Relaxed structures: BiSbTe3

In BiSbTe3, every Te atom was replaced by S or Se. Each began in the structure of BiSbTe3, and the atoms and the lattice relaxed within its symmetry.

BiSbS3 (R3m), relaxed in PBE+D3(BJ):
{"group": "R3m", "cell": {"a": 3.947, "c": 27.321}, "sites": [["Bi", "3a", 0, 0, 0.3998], ["S", "3a", 0, 0, 0.215], ["S", "3a", 0, 0, 0.7878], ["S", "3a", 0, 0, 0.9978], ["Sb", "3a", 0, 0, 0.5996]]}
